Relaxed structures from a DFT study of Cu on Mg's site in MgF2 (P42/mnm)

They can include metastable forms and reference structures, such as a clean host or a free molecule. Learned potentials proposed many of the starting structures, and made any amorphous part.

A periodic cell (CuF52Mg25, charge -1), relaxed in r2SCAN:
78
Lattice="9.2388 0 -3.0447 0 4.6194 -9.1341 4.6194 9.2388 0" pbc="T T T"
F 8.338 10.139 -10.657
Mg 11.558 11.557 -10.653
Mg 6.916 6.939 -10.648
F 10.148 8.332 -10.645
F 10.149 12.952 -10.638
F 8.251 5.605 -10.45
Mg 4.6 4.629 -9.133
Mg 9.237 4.621 -9.143
F 10.649 6.035 -9.109
F 1.465 6.079 -9.136
F 5.954 6.064 -9.111
F 3.238 7.86 -9.134
F 7.8 7.894 -9.112
Mg 9.238 9.237 -9.133
Mg 4.624 9.254 -9.13
F 6.04 10.623 -9.134
F 10.635 10.636 -9.134
F 7.862 12.439 -9.133
F 12.45 12.445 -9.109
F 5.531 3.723 -7.626
F 3.708 5.523 -7.591
F 8.334 5.545 -7.594
Mg 2.301 6.92 -7.612
Mg 6.927 6.929 -7.616
F 5.528 8.331 -7.603
F 10.148 8.333 -7.608
F 3.714 10.145 -7.599
F 8.333 10.143 -7.615
F 12.946 10.145 -7.631
Mg 6.94 11.542 -7.607
Mg 11.547 11.547 -7.607
F 0.989 3.642 -7.41
F 3.282 3.177 -6.067
F 7.798 3.273 -6.107
Mg 4.631 4.612 -6.09
Mg 9.238 4.621 -6.093
F 6.023 6.019 -6.088
F 10.643 6.018 -6.085
F 3.222 7.839 -6.093
F 7.84 7.839 -6.09
Mg 4.625 9.236 -6.085
Mg 9.232 9.245 -6.089
F 6.065 10.585 -6.071
F 10.579 10.681 -6.111
F 12.873 10.217 -4.772
Mg 2.316 2.31 -4.571
Mg 6.923 2.316 -4.573
F 5.529 3.714 -4.562
F 10.15 3.713 -4.58
F 3.715 5.525 -4.57
F 8.335 5.526 -4.574
Mg 2.312 6.929 -4.567
Mg 6.937 6.928 -4.563
Mg 11.561 6.936 -4.566
F 5.531 8.312 -4.584
F 10.155 8.334 -4.588
F 8.332 10.135 -4.552
F 0.917 3.712 -4.547
F 1.414 1.411 -3.069
F 6.063 5.965 -3.066
F 3.216 7.822 -3.069
F 7.908 7.794 -3.066
Cu 9.231 0.007 -3.045
F 6.003 1.418 -3.046
F 3.228 3.222 -3.044
F 7.823 3.233 -3.044
Mg 4.624 4.621 -3.045
Mg 9.239 4.602 -3.048
F 10.625 5.997 -3.044
F 12.397 7.778 -3.043
Mg 4.626 9.235 -3.035
Mg 9.264 9.227 -3.045
F 5.612 8.253 -1.724
F 3.716 0.905 -1.54
Mg 2.305 2.3 -1.526
F 5.524 3.718 -1.522
F 3.715 5.526 -1.532
Mg 6.947 6.919 -1.529

A periodic cell (CuF52Mg25, charge +1, atomic moments summing to 1.9 μB), relaxed in r2SCAN:
78
Lattice="9.2388 0 -3.0447 0 4.6194 -9.1341 4.6194 9.2388 0" pbc="T T T"
F 8.356 5.503 -10.721
Mg 6.895 6.966 -10.666
F 10.167 8.315 -10.666
F 10.159 12.947 -10.666
F 8.356 10.131 -10.649
Mg 11.532 11.534 -10.62
F 6.05 6.004 -9.154
F 7.863 7.803 -9.153
Cu 0.002 4.618 -9.134
Mg 4.636 4.614 -9.136
Mg 9.241 4.617 -9.093
F 1.354 5.971 -9.138
F 10.632 6.008 -9.149
F 3.194 7.812 -9.139
Mg 4.605 9.238 -9.136
Mg 9.261 9.211 -9.128
F 6.016 10.642 -9.137
F 10.642 10.63 -9.113
F 7.84 12.458 -9.139
F 12.467 12.468 -9.14
F 5.509 12.972 -7.677
F 5.532 3.705 -7.604
F 3.705 5.53 -7.631
F 8.324 5.519 -7.603
Mg 2.335 6.939 -7.585
Mg 6.932 6.929 -7.609
F 5.526 8.327 -7.629
F 10.16 8.316 -7.603
F 8.347 10.125 -7.613
F 3.704 10.156 -7.621
F 12.956 10.158 -7.617
Mg 6.971 11.51 -7.63
Mg 11.551 11.55 -7.598
F 3.191 3.238 -6.116
F 7.858 3.191 -6.061
Mg 4.612 4.631 -6.096
Mg 9.237 4.615 -6.076
F 6.017 6.023 -6.091
F 10.638 6.012 -6.099
F 3.226 7.845 -6.079
F 7.846 7.835 -6.088
Mg 4.626 9.243 -6.102
Mg 9.252 9.226 -6.082
F 10.671 10.62 -6.062
F 6.005 10.667 -6.117
Mg 2.312 2.308 -4.58
F 0.907 3.699 -4.56
F 5.515 3.732 -4.565
F 10.159 3.702 -4.557
F 3.703 5.541 -4.576
Mg 2.312 6.929 -4.567
Mg 6.931 6.928 -4.569
Mg 11.528 6.919 -4.593
F 5.54 8.339 -4.575
F 8.331 10.152 -4.574
F 8.355 0.886 -4.501
Mg 6.892 2.347 -4.548
F 8.337 5.531 -4.549
F 10.157 8.327 -4.548
F 3.22 3.227 -3.065
Mg 4.622 9.239 -3.085
F 1.395 1.389 -3.038
F 6.023 1.4 -3.039
F 7.847 3.215 -3.041
Mg 4.602 4.647 -3.049
Mg 9.258 4.62 -3.042
F 10.669 6.046 -3.04
F 6.001 6.054 -3.025
F 3.232 7.848 -3.029
F 7.812 7.854 -3.025
F 12.509 7.887 -3.041
Mg 9.228 9.243 -3.042
Mg 2.331 2.324 -1.558
F 3.703 0.91 -1.513
F 5.508 3.726 -1.529
F 3.696 5.542 -1.512
Mg 6.968 6.891 -1.512
F 5.507 8.354 -1.457

A periodic cell (CuF52Mg25, charge -3), relaxed in r2SCAN:
78
Lattice="9.2388 0 -3.0447 0 4.6194 -9.1341 4.6194 9.2388 0" pbc="T T T"
Mg 6.893 6.902 -10.661
F 8.347 10.027 -10.741
Mg 11.524 11.578 -10.655
F 10.094 12.965 -10.62
F 8.238 5.619 -10.473
F 10.305 8.481 -10.393
Mg 9.207 4.605 -9.234
Cu 1.545 4.745 -9.122
Mg 4.335 4.71 -9.128
F 5.927 6.043 -9.113
F 10.634 6.003 -9.084
F 3.22 7.868 -9.128
F 7.771 7.9 -9.1
Mg 4.589 9.239 -9.111
Mg 9.188 9.309 -9.102
F 6.062 10.533 -9.135
F 10.601 10.694 -9.087
F 8.114 12.048 -9.136
F 12.402 12.464 -9.091
Mg 2.215 6.851 -7.678
F 5.485 3.747 -7.611
F 8.312 5.554 -7.646
Mg 6.883 6.904 -7.625
Mg 11.55 6.949 -7.638
F 5.515 8.324 -7.574
F 10.137 8.353 -7.598
F 3.706 10.146 -7.57
F 12.936 10.154 -7.61
Mg 6.929 11.511 -7.61
Mg 11.518 11.581 -7.602
F 8.278 10.074 -7.526
F 3.91 5.746 -7.405
F 5.432 12.653 -7.408
Mg 9.227 4.682 -6.159
F 3.238 3.203 -6.079
F 7.791 3.301 -6.117
Mg 4.646 4.616 -6.06
F 10.608 6.099 -6.138
F 3.227 7.844 -6.054
F 7.847 7.801 -6.085
Mg 4.602 9.224 -6.052
Mg 9.241 9.212 -6.072
F 10.572 10.676 -6.114
F 6.107 5.966 -6.036
F 6.074 10.537 -6.036
F 10.32 3.879 -4.838
F 12.884 10.222 -4.794
Mg 2.302 2.308 -4.561
Mg 6.962 2.302 -4.577
F 0.885 3.707 -4.604
F 5.501 3.662 -4.577
F 8.382 5.497 -4.564
Mg 11.568 6.915 -4.553
F 5.535 8.274 -4.567
F 10.133 8.295 -4.591
F 8.34 10.123 -4.572
F 3.725 5.525 -4.534
Mg 6.979 6.887 -4.538
F 1.401 1.374 -3.099
F 6.057 1.377 -3.106
F 10.038 2.438 -3.066
F 3.226 3.213 -3.093
F 7.682 3.312 -3.053
Mg 9.391 4.351 -3.054
F 6.09 5.885 -3.094
F 3.184 7.829 -3.079
F 7.901 7.802 -3.055
Mg 9.305 9.223 -3.055
Mg 4.625 4.571 -3.035
F 10.63 5.924 -3.041
F 12.329 7.758 -3.04
Mg 4.624 9.196 -2.973
F 5.512 8.023 -1.761
F 3.903 1.105 -1.713
Mg 2.225 2.226 -1.463
F 5.492 3.684 -1.498
F 3.718 5.508 -1.545
Mg 6.986 6.829 -1.538

A periodic cell (CuF52Mg25, charge -2, atomic moments summing to 0.5 μB), relaxed in r2SCAN:
78
Lattice="9.2388 0 -3.0447 0 4.6194 -9.1341 4.6194 9.2388 0" pbc="T T T"
Mg 6.927 6.915 -10.658
F 8.355 10.079 -10.699
Mg 11.563 11.564 -10.665
F 10.134 12.955 -10.632
F 8.252 5.597 -10.489
F 10.293 8.489 -10.451
Mg 9.21 4.613 -9.201
Mg 4.541 4.639 -9.13
Cu 1.08 4.772 -9.147
F 5.955 6.05 -9.113
F 10.631 6.019 -9.094
F 3.26 7.812 -9.132
F 7.804 7.896 -9.107
Mg 4.606 9.233 -9.123
Mg 9.218 9.295 -9.101
F 6.063 10.559 -9.136
F 10.603 10.706 -9.098
F 7.958 12.283 -9.131
F 12.434 12.447 -9.095
F 5.524 3.735 -7.612
F 8.311 5.551 -7.634
Mg 2.233 6.898 -7.641
Mg 6.913 6.926 -7.622
F 5.531 8.324 -7.592
F 10.157 8.357 -7.601
F 3.708 10.117 -7.578
F 8.312 10.117 -7.562
F 12.933 10.127 -7.623
Mg 6.924 11.501 -7.599
Mg 11.547 11.559 -7.596
F 3.762 5.571 -7.539
F 5.498 12.732 -7.411
F 3.251 3.184 -6.08
F 7.813 3.278 -6.108
Mg 4.629 4.608 -6.077
Mg 9.224 4.679 -6.143
F 6.043 6.001 -6.075
F 10.609 6.093 -6.121
F 3.251 7.792 -6.085
F 7.851 7.814 -6.087
Mg 4.616 9.207 -6.064
Mg 9.248 9.224 -6.071
F 10.585 10.674 -6.106
F 6.062 10.548 -6.049
F 10.292 3.878 -4.782
F 12.882 10.2 -4.757
Mg 2.303 2.307 -4.569
Mg 6.953 2.295 -4.567
F 0.904 3.718 -4.585
F 5.52 3.681 -4.582
F 8.355 5.499 -4.562
Mg 2.314 6.936 -4.579
Mg 6.96 6.893 -4.553
F 5.536 8.284 -4.566
F 10.149 8.318 -4.577
F 8.33 10.122 -4.562
F 3.708 5.501 -4.55
Mg 11.577 6.928 -4.549
F 1.395 1.391 -3.091
F 6.002 1.412 -3.062
F 10.139 2.311 -3.058
F 3.247 3.174 -3.061
Mg 9.372 4.415 -3.054
F 6.067 5.915 -3.084
F 3.209 7.814 -3.077
F 7.895 7.795 -3.058
F 7.75 3.283 -3.048
Mg 4.63 4.572 -3.042
F 10.633 5.951 -3.043
F 12.397 7.743 -3.042
Mg 4.612 9.212 -2.994
Mg 9.274 9.223 -3.045
F 5.546 8.104 -1.735
F 3.761 0.947 -1.585
Mg 2.241 2.283 -1.506
F 5.521 3.692 -1.507
F 3.711 5.489 -1.545
Mg 6.971 6.842 -1.547

A periodic cell (CuF52Mg25, atomic moments summing to 1 μB), relaxed in r2SCAN:
78
Lattice="9.2388 0 -3.0447 0 4.6194 -9.1341 4.6194 9.2388 0" pbc="T T T"
Mg 6.925 6.94 -10.652
F 10.153 8.324 -10.661
F 8.346 10.151 -10.656
F 10.164 12.957 -10.658
F 8.308 5.554 -10.576
Mg 11.56 11.559 -10.638
Cu 0.002 4.619 -9.134
Mg 4.621 4.617 -9.134
Mg 9.239 4.62 -9.118
F 1.361 5.979 -9.136
F 6.002 6.033 -9.128
F 10.64 6.021 -9.123
F 3.196 7.813 -9.136
F 7.83 7.856 -9.128
Mg 4.613 9.227 -9.135
Mg 9.245 9.235 -9.132
F 6.019 10.63 -9.137
F 10.642 10.638 -9.133
F 7.843 12.453 -9.137
F 12.461 12.456 -9.12
F 5.531 3.712 -7.615
F 3.696 5.52 -7.613
F 8.332 5.535 -7.599
Mg 2.302 6.918 -7.598
Mg 6.93 6.93 -7.611
F 5.52 8.323 -7.614
F 10.152 8.328 -7.609
F 8.335 10.145 -7.612
F 12.947 10.148 -7.623
F 3.71 10.152 -7.62
Mg 6.936 11.538 -7.615
Mg 11.548 11.548 -7.604
F 0.931 3.691 -7.543
F 3.235 3.209 -6.09
F 7.833 3.232 -6.089
Mg 4.622 4.618 -6.09
Mg 9.242 4.619 -6.084
F 6.02 6.018 -6.09
F 10.646 6.017 -6.086
F 3.217 7.84 -6.092
F 7.843 7.839 -6.088
Mg 4.62 9.238 -6.094
Mg 9.241 9.24 -6.087
F 6.03 10.625 -6.089
F 10.628 10.649 -6.088
Mg 2.315 2.31 -4.574
Mg 6.927 2.319 -4.563
F 0.915 3.71 -4.555
F 5.528 3.712 -4.565
F 10.153 3.705 -4.558
F 3.71 5.529 -4.569
F 8.343 5.535 -4.564
Mg 2.312 6.928 -4.567
Mg 6.933 6.927 -4.568
Mg 11.561 6.94 -4.58
F 5.531 8.323 -4.58
F 10.167 8.337 -4.565
F 8.332 10.145 -4.564
F 12.932 10.166 -4.636
F 1.402 1.401 -3.059
F 3.223 7.836 -3.055
F 7.861 7.825 -3.05
Mg 4.624 9.237 -3.06
F 6.02 1.405 -3.041
F 3.221 3.219 -3.045
F 7.843 3.227 -3.042
Mg 4.618 4.622 -3.046
Mg 9.25 4.63 -3.043
F 6.033 6.003 -3.05
F 10.667 6.044 -3.042
F 12.502 7.879 -3.042
Mg 9.242 9.24 -3.044
F 5.556 8.304 -1.601
F 3.7 0.901 -1.52
Mg 2.303 2.298 -1.54
F 5.518 3.707 -1.522
F 3.71 5.533 -1.517
Mg 6.938 6.918 -1.526

A periodic cell (CuF52Mg25, charge +1, net moment 2 μB), relaxed in HSE06:
78
Lattice="9.2388 0 -3.0447 0 4.6194 -9.1341 4.6194 9.2388 0" pbc="T T T"
F 8.364 5.495 -10.747
Mg 6.895 6.967 -10.667
F 10.165 8.314 -10.667
F 8.356 10.131 -10.65
F 10.161 12.948 -10.666
Mg 11.533 11.534 -10.622
F 6.05 6.006 -9.155
F 10.631 6.007 -9.151
F 7.861 7.803 -9.154
Cu 0.002 4.619 -9.134
Mg 4.637 4.614 -9.136
Mg 9.241 4.618 -9.095
F 1.338 5.955 -9.137
F 3.192 7.811 -9.138
Mg 4.605 9.236 -9.136
Mg 9.261 9.211 -9.129
F 6.019 10.641 -9.137
F 10.645 10.63 -9.116
F 7.843 12.455 -9.139
F 12.469 12.468 -9.143
F 5.5 12.98 -7.704
F 5.533 3.707 -7.605
F 3.704 5.53 -7.632
F 8.325 5.518 -7.606
Mg 2.334 6.939 -7.586
Mg 6.931 6.929 -7.609
F 5.525 8.328 -7.627
F 10.16 8.316 -7.604
F 8.349 10.125 -7.613
F 3.706 10.157 -7.622
F 12.957 10.157 -7.614
Mg 6.973 11.509 -7.629
Mg 11.551 11.55 -7.599
F 3.192 3.236 -6.116
F 7.855 3.191 -6.061
Mg 4.611 4.631 -6.097
Mg 9.236 4.614 -6.076
F 6.017 6.024 -6.091
F 10.638 6.013 -6.098
F 3.225 7.844 -6.08
F 7.846 7.834 -6.087
Mg 4.627 9.244 -6.102
Mg 9.252 9.226 -6.082
F 10.671 10.621 -6.062
F 6.008 10.666 -6.117
Mg 2.312 2.308 -4.579
F 0.906 3.7 -4.564
F 5.513 3.732 -4.565
F 10.157 3.7 -4.556
F 3.703 5.541 -4.574
F 8.338 5.53 -4.551
Mg 2.312 6.929 -4.567
Mg 6.932 6.928 -4.569
Mg 11.529 6.918 -4.592
F 5.538 8.34 -4.572
F 8.329 10.15 -4.573
F 8.363 0.878 -4.474
Mg 6.89 2.348 -4.549
F 10.158 8.328 -4.546
F 3.217 3.227 -3.063
Mg 4.622 9.24 -3.083
F 1.394 1.389 -3.035
F 6.02 1.403 -3.04
F 7.844 3.216 -3.041
Mg 4.603 4.647 -3.049
Mg 9.258 4.621 -3.043
F 10.671 6.046 -3.04
F 6.002 6.054 -3.024
F 3.232 7.85 -3.027
F 7.813 7.851 -3.023
F 12.524 7.903 -3.041
Mg 9.226 9.243 -3.042
Mg 2.33 2.324 -1.556
F 3.702 0.909 -1.512
F 5.507 3.726 -1.528
F 3.698 5.544 -1.511
Mg 6.968 6.89 -1.511
F 5.499 8.363 -1.431

A periodic cell (CuF52Mg25, net moment 1 μB), relaxed in HSE06:
78
Lattice="9.2388 0 -3.0447 0 4.6194 -9.1341 4.6194 9.2388 0" pbc="T T T"
Mg 6.925 6.94 -10.652
F 10.153 8.324 -10.661
F 8.346 10.151 -10.656
F 10.164 12.957 -10.658
F 8.308 5.554 -10.576
Mg 11.56 11.559 -10.638
Cu 0.002 4.619 -9.134
Mg 4.621 4.617 -9.134
Mg 9.239 4.62 -9.118
F 1.361 5.979 -9.136
F 6.002 6.033 -9.128
F 10.64 6.021 -9.123
F 3.196 7.813 -9.136
F 7.83 7.856 -9.128
Mg 4.613 9.227 -9.135
Mg 9.245 9.235 -9.132
F 6.019 10.63 -9.137
F 10.642 10.638 -9.133
F 7.843 12.453 -9.137
F 12.461 12.456 -9.12
F 5.531 3.712 -7.615
F 3.696 5.52 -7.613
F 8.332 5.535 -7.599
Mg 2.302 6.918 -7.598
Mg 6.93 6.93 -7.611
F 5.52 8.323 -7.614
F 10.152 8.328 -7.609
F 8.335 10.145 -7.612
F 12.947 10.148 -7.623
F 3.71 10.152 -7.62
Mg 6.936 11.538 -7.615
Mg 11.548 11.548 -7.604
F 0.931 3.691 -7.543
F 3.235 3.209 -6.09
F 7.833 3.232 -6.089
Mg 4.622 4.618 -6.09
Mg 9.242 4.619 -6.084
F 6.02 6.018 -6.09
F 10.646 6.017 -6.086
F 3.217 7.84 -6.092
F 7.843 7.839 -6.088
Mg 4.62 9.238 -6.094
Mg 9.241 9.24 -6.087
F 6.03 10.625 -6.089
F 10.628 10.649 -6.088
Mg 2.315 2.31 -4.574
Mg 6.927 2.319 -4.563
F 0.915 3.71 -4.555
F 5.528 3.712 -4.565
F 10.153 3.705 -4.558
F 3.71 5.529 -4.569
F 8.343 5.535 -4.564
Mg 2.312 6.928 -4.567
Mg 6.933 6.927 -4.568
Mg 11.561 6.94 -4.58
F 5.531 8.323 -4.58
F 10.167 8.337 -4.565
F 8.332 10.145 -4.564
F 12.932 10.166 -4.636
F 1.402 1.401 -3.059
F 3.223 7.836 -3.055
F 7.861 7.825 -3.05
Mg 4.624 9.237 -3.06
F 6.02 1.405 -3.041
F 3.221 3.219 -3.045
F 7.843 3.227 -3.042
Mg 4.618 4.622 -3.046
Mg 9.25 4.63 -3.043
F 6.033 6.003 -3.05
F 10.667 6.044 -3.042
F 12.502 7.879 -3.042
Mg 9.242 9.24 -3.044
F 5.556 8.304 -1.601
F 3.7 0.901 -1.52
Mg 2.303 2.298 -1.54
F 5.518 3.707 -1.522
F 3.71 5.533 -1.517
Mg 6.938 6.918 -1.526

A periodic cell (CuF52Mg25, charge -1), relaxed in HSE06:
78
Lattice="9.2388 0 -3.0447 0 4.6194 -9.1341 4.6194 9.2388 0" pbc="T T T"
F 8.335 10.139 -10.657
Mg 11.551 11.55 -10.651
Mg 6.917 6.936 -10.644
F 10.146 8.333 -10.641
F 10.144 12.952 -10.638
F 8.249 5.605 -10.438
Mg 4.598 4.63 -9.132
Mg 9.239 4.62 -9.136
F 10.651 6.037 -9.11
F 1.486 6.098 -9.136
F 5.955 6.063 -9.107
F 3.245 7.866 -9.134
F 7.798 7.894 -9.108
Mg 9.235 9.239 -9.132
Mg 4.626 9.259 -9.131
F 6.039 10.63 -9.134
F 10.63 10.635 -9.132
F 7.854 12.442 -9.133
F 12.446 12.445 -9.112
F 5.528 3.723 -7.625
F 3.711 5.524 -7.589
F 8.332 5.546 -7.589
Mg 2.308 6.927 -7.611
Mg 6.926 6.93 -7.613
F 5.528 8.334 -7.604
F 10.146 8.333 -7.609
F 3.714 10.144 -7.599
F 8.331 10.145 -7.614
F 12.946 10.145 -7.636
Mg 6.936 11.545 -7.601
Mg 11.547 11.547 -7.61
F 0.99 3.64 -7.397
F 3.282 3.177 -6.063
F 7.797 3.273 -6.111
Mg 4.63 4.611 -6.088
Mg 9.238 4.619 -6.092
F 6.024 6.017 -6.088
F 10.64 6.017 -6.088
F 3.223 7.841 -6.09
F 7.84 7.84 -6.09
Mg 4.626 9.238 -6.086
Mg 9.232 9.247 -6.09
F 6.065 10.585 -6.067
F 10.581 10.68 -6.115
F 12.873 10.219 -4.784
Mg 2.316 2.31 -4.568
Mg 6.925 2.313 -4.577
F 5.532 3.712 -4.564
F 10.149 3.713 -4.579
F 3.717 5.525 -4.569
F 8.335 5.523 -4.574
Mg 2.312 6.928 -4.567
Mg 6.938 6.927 -4.565
Mg 11.555 6.93 -4.568
F 5.531 8.311 -4.589
F 10.153 8.334 -4.59
F 8.335 10.135 -4.553
F 0.917 3.711 -4.542
F 1.417 1.412 -3.066
F 6.064 5.964 -3.07
F 3.212 7.82 -3.068
F 7.908 7.795 -3.071
Cu 9.235 0.005 -3.044
F 6.011 1.413 -3.046
F 3.232 3.222 -3.046
F 7.825 3.226 -3.044
Mg 4.627 4.619 -3.046
Mg 9.237 4.599 -3.047
F 10.618 5.992 -3.044
F 12.376 7.759 -3.042
Mg 4.626 9.236 -3.042
Mg 9.265 9.227 -3.046
F 5.613 8.253 -1.737
F 3.72 0.906 -1.541
Mg 2.312 2.306 -1.527
F 5.527 3.719 -1.521
F 3.717 5.524 -1.536
Mg 6.944 6.922 -1.535

A periodic cell (CuF52Mg25, charge -3), relaxed in HSE06:
78
Lattice="9.2388 0 -3.0447 0 4.6194 -9.1341 4.6194 9.2388 0" pbc="T T T"
Mg 6.896 6.896 -10.66
F 8.347 10.022 -10.741
Mg 11.523 11.579 -10.662
F 10.09 12.964 -10.62
F 8.244 5.615 -10.48
F 10.305 8.489 -10.382
Mg 9.206 4.603 -9.236
Cu 1.541 4.74 -9.125
Mg 4.333 4.718 -9.127
F 5.928 6.048 -9.113
F 10.637 6 -9.091
F 3.228 7.87 -9.128
F 7.771 7.9 -9.1
Mg 4.591 9.241 -9.111
Mg 9.188 9.312 -9.098
F 6.058 10.539 -9.135
F 10.601 10.699 -9.089
F 8.087 12.069 -9.134
F 12.398 12.463 -9.095
Mg 2.213 6.86 -7.68
F 5.48 3.746 -7.61
F 8.311 5.555 -7.65
Mg 6.882 6.903 -7.625
Mg 11.549 6.949 -7.64
F 5.516 8.327 -7.575
F 10.135 8.354 -7.595
F 3.71 10.148 -7.57
F 12.938 10.153 -7.612
Mg 6.925 11.507 -7.604
Mg 11.517 11.582 -7.602
F 8.278 10.075 -7.525
F 3.9 5.741 -7.404
F 5.436 12.653 -7.406
Mg 9.225 4.686 -6.165
F 3.236 3.201 -6.08
F 7.79 3.3 -6.117
Mg 4.646 4.614 -6.06
F 10.611 6.103 -6.138
F 7.844 7.802 -6.085
Mg 4.602 9.223 -6.051
Mg 9.241 9.212 -6.069
F 10.575 10.675 -6.113
F 6.109 5.966 -6.037
F 3.228 7.846 -6.05
F 6.077 10.532 -6.031
F 10.32 3.891 -4.852
F 12.892 10.216 -4.787
Mg 2.301 2.31 -4.559
Mg 6.968 2.296 -4.578
F 0.883 3.71 -4.606
F 5.503 3.658 -4.578
F 8.384 5.496 -4.565
F 5.535 8.274 -4.567
F 10.133 8.296 -4.588
F 8.34 10.121 -4.57
F 3.726 5.524 -4.534
Mg 6.979 6.885 -4.54
Mg 11.569 6.914 -4.548
F 1.407 1.372 -3.092
F 6.065 1.371 -3.106
F 10.039 2.437 -3.062
F 3.227 3.213 -3.095
F 7.684 3.307 -3.052
Mg 9.397 4.344 -3.056
F 6.091 5.882 -3.094
F 3.182 7.827 -3.076
F 7.899 7.8 -3.056
Mg 9.304 9.222 -3.052
Mg 4.625 4.567 -3.038
F 10.627 5.921 -3.041
F 12.333 7.761 -3.042
Mg 4.624 9.194 -2.974
F 5.515 8.024 -1.759
F 3.892 1.101 -1.712
Mg 2.221 2.239 -1.46
F 5.495 3.685 -1.499
F 3.724 5.509 -1.546
Mg 6.986 6.824 -1.543

A periodic cell (CuF52Mg25, charge -2, net moment 1 μB), relaxed in HSE06:
78
Lattice="9.2388 0 -3.0447 0 4.6194 -9.1341 4.6194 9.2388 0" pbc="T T T"
Mg 6.931 6.91 -10.658
F 8.352 10.074 -10.702
Mg 11.562 11.565 -10.669
F 10.132 12.957 -10.633
F 8.255 5.594 -10.491
F 10.294 8.499 -10.443
Mg 9.206 4.612 -9.2
Mg 4.542 4.639 -9.131
Cu 1.06 4.752 -9.145
F 10.633 6.018 -9.103
F 5.952 6.052 -9.112
F 3.268 7.81 -9.132
F 7.804 7.897 -9.107
Mg 4.606 9.235 -9.124
Mg 9.217 9.3 -9.1
F 6.061 10.561 -9.135
F 10.602 10.711 -9.098
F 7.944 12.295 -9.13
F 12.429 12.447 -9.096
F 5.521 3.736 -7.61
F 8.309 5.55 -7.633
Mg 2.236 6.913 -7.637
Mg 6.913 6.926 -7.625
F 5.531 8.326 -7.592
F 10.154 8.359 -7.6
F 3.713 10.119 -7.579
F 8.311 10.116 -7.559
F 12.934 10.127 -7.624
Mg 6.923 11.499 -7.596
Mg 11.547 11.559 -7.597
F 3.753 5.566 -7.542
F 5.502 12.73 -7.402
F 3.25 3.18 -6.077
F 7.812 3.278 -6.109
Mg 4.628 4.609 -6.077
Mg 9.225 4.682 -6.146
F 6.045 6.002 -6.076
F 10.61 6.099 -6.122
F 3.255 7.794 -6.08
F 7.849 7.813 -6.087
Mg 4.615 9.21 -6.064
Mg 9.249 9.223 -6.069
F 10.584 10.676 -6.107
F 6.068 10.544 -6.045
F 10.296 3.89 -4.791
F 12.886 10.195 -4.756
Mg 2.3 2.306 -4.562
Mg 6.958 2.289 -4.568
F 0.904 3.722 -4.586
F 5.521 3.68 -4.584
F 3.709 5.5 -4.551
F 8.355 5.496 -4.562
Mg 2.312 6.935 -4.583
Mg 6.961 6.892 -4.552
F 5.537 8.284 -4.57
F 10.149 8.32 -4.574
F 8.329 10.121 -4.561
Mg 11.579 6.929 -4.545
F 1.396 1.388 -3.081
F 6.005 1.41 -3.062
F 10.151 2.31 -3.056
F 3.251 3.176 -3.066
Mg 9.379 4.406 -3.055
F 6.072 5.909 -3.087
F 3.204 7.811 -3.079
F 7.895 7.793 -3.058
F 7.752 3.279 -3.049
Mg 4.631 4.571 -3.044
F 10.63 5.95 -3.043
F 12.397 7.745 -3.042
Mg 4.609 9.207 -2.998
Mg 9.274 9.224 -3.042
F 5.548 8.1 -1.744
F 3.752 0.944 -1.582
Mg 2.243 2.298 -1.509
F 5.522 3.691 -1.507
F 3.717 5.49 -1.547
Mg 6.971 6.839 -1.549

A periodic cell (CuF52Mg25, charge +1, net moment 2 μB), relaxed in DD-RSH-CAM:
78
Lattice="9.2388 0 -3.0447 0 4.6194 -9.1341 4.6194 9.2388 0" pbc="T T T"
F 8.376 5.484 -10.775
Mg 6.889 6.973 -10.668
F 10.159 8.318 -10.67
F 8.366 10.124 -10.652
F 10.158 12.956 -10.666
Mg 11.536 11.537 -10.622
F 6.052 6.018 -9.157
F 10.634 6.01 -9.153
F 7.85 7.801 -9.156
Cu 0.002 4.618 -9.134
Mg 4.637 4.616 -9.137
Mg 9.241 4.617 -9.097
F 1.323 5.939 -9.137
F 3.179 7.799 -9.138
Mg 4.604 9.235 -9.134
Mg 9.262 9.211 -9.131
F 6.029 10.643 -9.136
F 10.655 10.637 -9.118
F 7.841 12.444 -9.138
F 12.467 12.465 -9.145
F 5.488 12.991 -7.731
F 5.528 3.717 -7.606
F 3.707 5.524 -7.632
F 8.334 5.513 -7.61
Mg 2.33 6.936 -7.585
Mg 6.931 6.93 -7.609
F 5.516 8.333 -7.625
F 10.155 8.322 -7.605
F 8.359 10.117 -7.613
F 3.712 10.153 -7.621
F 12.963 10.151 -7.61
Mg 6.978 11.502 -7.63
Mg 11.55 11.55 -7.599
F 3.189 3.225 -6.118
F 7.844 3.19 -6.062
Mg 4.61 4.632 -6.097
Mg 9.238 4.614 -6.078
F 6.023 6.03 -6.091
F 10.646 6.021 -6.097
F 3.217 7.837 -6.082
F 7.84 7.827 -6.087
Mg 4.625 9.243 -6.1
Mg 9.253 9.225 -6.081
F 10.674 10.633 -6.061
F 6.019 10.667 -6.116
Mg 2.313 2.307 -4.579
F 0.9 3.707 -4.568
F 5.504 3.74 -4.565
F 10.151 3.705 -4.557
F 3.707 5.535 -4.573
F 8.347 5.524 -4.553
Mg 2.312 6.929 -4.567
Mg 6.932 6.927 -4.569
Mg 11.533 6.921 -4.593
F 5.529 8.345 -4.568
F 8.335 10.141 -4.572
Mg 6.884 2.355 -4.549
F 10.156 8.334 -4.546
F 8.375 0.867 -4.447
F 3.208 3.221 -3.06
Mg 4.622 9.24 -3.082
F 1.396 1.392 -3.034
F 6.022 1.414 -3.04
F 7.834 3.214 -3.042
Mg 4.601 4.647 -3.047
Mg 9.259 4.622 -3.045
F 6.013 6.057 -3.022
F 10.684 6.058 -3.04
F 3.229 7.848 -3.025
F 7.811 7.84 -3.021
F 12.539 7.918 -3.042
Mg 9.226 9.242 -3.041
Mg 2.327 2.321 -1.556
F 3.705 0.901 -1.513
F 5.497 3.733 -1.526
F 3.703 5.539 -1.509
Mg 6.974 6.884 -1.51
F 5.487 8.374 -1.404
